Relaxed structures: C18H10Cl2N2

In C18H10Cl2N2, every N atom was replaced by P, As, Sb or Bi. Each began in the structure of C18H10Cl2N2, and the atoms and the lattice relaxed within its symmetry.

C18H10Cl2N2 (P21/c), relaxed in HSE06+D3 (VASP):
{"group": "P2_1/c", "cell": {"a": 14.826, "b": 5.83, "c": 7.948, "beta": 101.43}, "sites": [["C", "4e", 0.1485, 0.5667, 0.6257], ["C", "4e", 0.1596, 0.1414, 0.215], ["C", "4e", 0.2211, 0.7182, 0.6364], ["C", "4e", 0.2427, 0.2038, 0.3174], ["C", "4e", 0.3047, 0.6586, 0.7399], ["C", "4e", 0.3162, 0.0516, 0.3304], ["C", "4e", 0.4096, 0.0549, 0.4261], ["C", "4e", 0.4505, 0.6558, 0.889], ["C", "4e", 0.4595, 0.2135, 0.5388], ["Cl", "4e", 0.0669, 0.1755, 0.695], ["H", "4e", 0.0824, 0.6094, 0.5472], ["H", "4e", 0.2119, 0.6211, 0.0669], ["H", "4e", 0.2492, 0.135, 0.8865], ["H", "4e", 0.3982, 0.5717, 0.221], ["H", "4e", 0.4295, 0.1255, 0.0675], ["N", "4e", 0.3856, 0.7196, 0.2778]]}

C18H10Cl2N2 (P21/c), relaxed in rVV10 (our DFT code):
{"group": "P2_1/c", "cell": {"a": 14.693, "b": 5.775, "c": 7.742, "beta": 100.5}, "sites": [["C", "4e", 0.1439, 0.5676, 0.6225], ["C", "4e", 0.156, 0.1456, 0.212], ["C", "4e", 0.2171, 0.7236, 0.6339], ["C", "4e", 0.2402, 0.2105, 0.3148], ["C", "4e", 0.3019, 0.6624, 0.7378], ["C", "4e", 0.3144, 0.0539, 0.3281], ["C", "4e", 0.4086, 0.0571, 0.4244], ["C", "4e", 0.4496, 0.6601, 0.8889], ["C", "4e", 0.4595, 0.22, 0.5374], ["Cl", "4e", 0.0615, 0.164, 0.6908], ["H", "4e", 0.077, 0.6112, 0.5439], ["H", "4e", 0.2073, 0.6111, 0.0654], ["H", "4e", 0.2471, 0.1244, 0.8841], ["H", "4e", 0.396, 0.5585, 0.2208], ["H", "4e", 0.4296, 0.1145, 0.0652], ["N", "4e", 0.3834, 0.7112, 0.2779]]}

C18H10Cl2N2 (P21/c), relaxed in r2SCAN+D3(BJ) (our DFT code):
{"group": "P2_1/c", "cell": {"a": 14.68, "b": 5.771, "c": 7.731, "beta": 100.43}, "sites": [["C", "4e", 0.1459, 0.5671, 0.6252], ["C", "4e", 0.158, 0.1452, 0.2139], ["C", "4e", 0.2188, 0.722, 0.636], ["C", "4e", 0.2417, 0.2101, 0.3157], ["C", "4e", 0.3031, 0.6607, 0.7388], ["C", "4e", 0.3155, 0.0544, 0.3288], ["C", "4e", 0.4093, 0.0574, 0.4247], ["C", "4e", 0.4499, 0.6587, 0.889], ["C", "4e", 0.4599, 0.2191, 0.5375], ["Cl", "4e", 0.0642, 0.1665, 0.6935], ["H", "4e", 0.0793, 0.6104, 0.5476], ["H", "4e", 0.2091, 0.6137, 0.0678], ["H", "4e", 0.2485, 0.1257, 0.8846], ["H", "4e", 0.3966, 0.5622, 0.222], ["H", "4e", 0.4302, 0.1165, 0.0656], ["N", "4e", 0.3842, 0.7141, 0.2781]]}

C18H10Cl2P2 (P21/c), relaxed in rVV10 (our DFT code):
{"group": "P2_1/c", "cell": {"a": 14.568, "b": 7.33, "c": 7.13, "beta": 93.66}, "sites": [["C", "4e", 0.1126, 0.5237, 0.4012], ["C", "4e", 0.151, 0.1504, 0.9253], ["C", "4e", 0.1705, 0.6757, 0.404], ["C", "4e", 0.2456, 0.1783, 0.9504], ["C", "4e", 0.2655, 0.6521, 0.4324], ["C", "4e", 0.3037, 0.0253, 0.954], ["C", "4e", 0.4043, 0.0257, 0.9774], ["C", "4e", 0.4432, 0.6522, 0.4741], ["C", "4e", 0.4619, 0.1782, 0.0044], ["Cl", "4e", 0.077, 0.1602, 0.4213], ["H", "4e", 0.0386, 0.5402, 0.3775], ["H", "4e", 0.1408, 0.6887, 0.8832], ["H", "4e", 0.2732, 0.184, 0.4654], ["H", "4e", 0.3504, 0.6056, 0.1146], ["H", "4e", 0.4327, 0.185, 0.5084], ["P", "4e", 0.3549, 0.6721, 0.9261]]}

C18H10Cl2P2 (P21/c), relaxed in r2SCAN+D3(BJ) (our DFT code):
{"group": "P2_1/c", "cell": {"a": 14.554, "b": 7.385, "c": 7.13, "beta": 94.39}, "sites": [["C", "4e", 0.114, 0.5256, 0.4025], ["C", "4e", 0.1521, 0.1464, 0.926], ["C", "4e", 0.1719, 0.6752, 0.4043], ["C", "4e", 0.2464, 0.1746, 0.9497], ["C", "4e", 0.2666, 0.6514, 0.4318], ["C", "4e", 0.3044, 0.024, 0.9529], ["C", "4e", 0.4047, 0.025, 0.9766], ["C", "4e", 0.4435, 0.6507, 0.4741], ["C", "4e", 0.4619, 0.1758, 0.0034], ["Cl", "4e", 0.0785, 0.168, 0.4232], ["H", "4e", 0.0402, 0.5422, 0.3801], ["H", "4e", 0.1424, 0.691, 0.8838], ["H", "4e", 0.2737, 0.1894, 0.4646], ["H", "4e", 0.3524, 0.6094, 0.1127], ["H", "4e", 0.4327, 0.1894, 0.5067], ["P", "4e", 0.3557, 0.6766, 0.9263]]}

C18H10Cl2As2 (P21/c), relaxed in rVV10 (our DFT code):
{"group": "P2_1/c", "cell": {"a": 14.397, "b": 7.428, "c": 7.353, "beta": 92.86}, "sites": [["As", "4e", 0.3537, 0.657, 0.9019], ["C", "4e", 0.1071, 0.5148, 0.3884], ["C", "4e", 0.1481, 0.1526, 0.9263], ["C", "4e", 0.1639, 0.6674, 0.3835], ["C", "4e", 0.2437, 0.1731, 0.9577], ["C", "4e", 0.2598, 0.6504, 0.4161], ["C", "4e", 0.3008, 0.0201, 0.9511], ["C", "4e", 0.4027, 0.02, 0.9766], ["C", "4e", 0.4453, 0.651, 0.4619], ["C", "4e", 0.4587, 0.1715, 0.0162], ["Cl", "4e", 0.0766, 0.156, 0.4313], ["H", "4e", 0.0325, 0.5258, 0.3608], ["H", "4e", 0.1324, 0.7018, 0.8531], ["H", "4e", 0.2728, 0.1939, 0.4861], ["H", "4e", 0.3463, 0.5967, 0.1027], ["H", "4e", 0.427, 0.1961, 0.5306]]}

C18H10Cl2As2 (P21/c), relaxed in r2SCAN+D3(BJ) (our DFT code):
{"group": "P2_1/c", "cell": {"a": 14.387, "b": 7.483, "c": 7.349, "beta": 93.52}, "sites": [["As", "4e", 0.354, 0.6636, 0.9052], ["C", "4e", 0.1088, 0.5161, 0.3904], ["C", "4e", 0.1494, 0.1496, 0.9271], ["C", "4e", 0.1655, 0.6662, 0.3854], ["C", "4e", 0.2448, 0.1709, 0.9569], ["C", "4e", 0.2611, 0.6487, 0.4174], ["C", "4e", 0.3017, 0.0202, 0.9509], ["C", "4e", 0.4032, 0.0203, 0.9764], ["C", "4e", 0.4452, 0.6491, 0.4633], ["C", "4e", 0.4593, 0.1698, 0.0144], ["Cl", "4e", 0.078, 0.1632, 0.4329], ["H", "4e", 0.0343, 0.5274, 0.3638], ["H", "4e", 0.1342, 0.7047, 0.8557], ["H", "4e", 0.2736, 0.1976, 0.4837], ["H", "4e", 0.3479, 0.6038, 0.1027], ["H", "4e", 0.428, 0.1994, 0.5272]]}

C18H10Cl2Sb2 (P21/c), relaxed in rVV10 (our DFT code):
{"group": "P2_1/c", "cell": {"a": 14.244, "b": 7.683, "c": 7.754, "beta": 95.98}, "sites": [["C", "4e", 0.0975, 0.521, 0.3823], ["C", "4e", 0.1466, 0.6746, 0.4265], ["C", "4e", 0.1488, 0.1335, 0.8724], ["C", "4e", 0.2445, 0.6787, 0.4596], ["C", "4e", 0.247, 0.1327, 0.9042], ["C", "4e", 0.2964, 0.5245, 0.4462], ["C", "4e", 0.4003, 0.5178, 0.474], ["C", "4e", 0.4442, 0.1456, 0.9542], ["C", "4e", 0.458, 0.6628, 0.5211], ["Cl", "4e", 0.0836, 0.6299, 0.938], ["H", "4e", 0.0211, 0.5219, 0.3544], ["H", "4e", 0.1106, 0.2463, 0.3377], ["H", "4e", 0.2794, 0.6988, 0.9959], ["H", "4e", 0.3392, 0.0891, 0.6003], ["H", "4e", 0.4258, 0.7107, 0.0403], ["Sb", "4e", 0.3422, 0.1495, 0.3828]]}

C18H10Cl2Sb2 (P21/c), relaxed in r2SCAN+D3(BJ) (our DFT code):
{"group": "P2_1/c", "cell": {"a": 14.238, "b": 7.742, "c": 7.786, "beta": 97.12}, "sites": [["C", "4e", 0.0985, 0.5163, 0.3844], ["C", "4e", 0.1471, 0.6685, 0.4283], ["C", "4e", 0.1501, 0.1351, 0.8734], ["C", "4e", 0.2449, 0.6744, 0.4598], ["C", "4e", 0.2482, 0.133, 0.9048], ["C", "4e", 0.2969, 0.523, 0.4461], ["C", "4e", 0.4007, 0.5172, 0.474], ["C", "4e", 0.4442, 0.1444, 0.9566], ["C", "4e", 0.4583, 0.6608, 0.5187], ["Cl", "4e", 0.0836, 0.6411, 0.9419], ["H", "4e", 0.0222, 0.5162, 0.3574], ["H", "4e", 0.1122, 0.246, 0.3389], ["H", "4e", 0.2794, 0.7042, 0.9951], ["H", "4e", 0.3408, 0.0959, 0.6009], ["H", "4e", 0.4263, 0.7142, 0.0355], ["Sb", "4e", 0.3428, 0.1546, 0.3871]]}

C18H10Cl2Bi2 (P21/c), relaxed in rVV10 (our DFT code):
{"group": "P2_1/c", "cell": {"a": 14.143, "b": 7.76, "c": 7.845, "beta": 95.7}, "sites": [["Bi", "4e", 0.3383, 0.1441, 0.3674], ["C", "4e", 0.0942, 0.5346, 0.3797], ["C", "4e", 0.1436, 0.1209, 0.8687], ["C", "4e", 0.146, 0.6833, 0.4254], ["C", "4e", 0.2424, 0.1255, 0.8999], ["C", "4e", 0.2445, 0.6815, 0.4598], ["C", "4e", 0.2946, 0.5266, 0.4441], ["C", "4e", 0.3994, 0.5172, 0.4726], ["C", "4e", 0.4443, 0.1428, 0.9482], ["C", "4e", 0.4574, 0.6594, 0.5257], ["Cl", "4e", 0.086, 0.6195, 0.9375], ["H", "4e", 0.0174, 0.5396, 0.3519], ["H", "4e", 0.1033, 0.2374, 0.8331], ["H", "4e", 0.2811, 0.6997, 0.9993], ["H", "4e", 0.3369, 0.0809, 0.5949], ["H", "4e", 0.4246, 0.7164, 0.0485]]}

C18H10Cl2Bi2 (P21/c), relaxed in r2SCAN+D3(BJ) (our DFT code):
{"group": "P2_1/c", "cell": {"a": 14.119, "b": 7.802, "c": 7.9, "beta": 96.28}, "sites": [["Bi", "4e", 0.3376, 0.1521, 0.3673], ["C", "4e", 0.0955, 0.5369, 0.3804], ["C", "4e", 0.1446, 0.1165, 0.8678], ["C", "4e", 0.1474, 0.6838, 0.4261], ["C", "4e", 0.2432, 0.1215, 0.8984], ["C", "4e", 0.2457, 0.6821, 0.4592], ["C", "4e", 0.2953, 0.5289, 0.4431], ["C", "4e", 0.3999, 0.5185, 0.4721], ["C", "4e", 0.4436, 0.1407, 0.9482], ["C", "4e", 0.4583, 0.6583, 0.525], ["Cl", "4e", 0.0877, 0.6225, 0.9399], ["H", "4e", 0.0189, 0.5422, 0.3537], ["H", "4e", 0.1041, 0.2313, 0.8318], ["H", "4e", 0.2824, 0.7004, 0.9981], ["H", "4e", 0.3358, 0.0902, 0.5897], ["H", "4e", 0.4263, 0.7185, 0.0472]]}
